Relaxed structures: Nb5CrMn4

In Nb5CrMn4, every Cr atom was replaced by Mo or W. Each began in the structure of Nb5CrMn4, and the atoms and the lattice relaxed within its symmetry.

Nb5WMn4 (P4/mmm), relaxed in PBEsol (VASP):
{"group": "P4/mmm", "cell": {"a": 3.064, "c": 15.388}, "sites": [["Mn", "2h", 0.5, 0.5, 0.0978], ["Mn", "2h", 0.5, 0.5, 0.293], ["Nb", "1a", 0, 0, 0], ["Nb", "2g", 0, 0, 0.1952], ["Nb", "2g", 0, 0, 0.3917], ["W", "1d", 0.5, 0.5, 0.5]]}
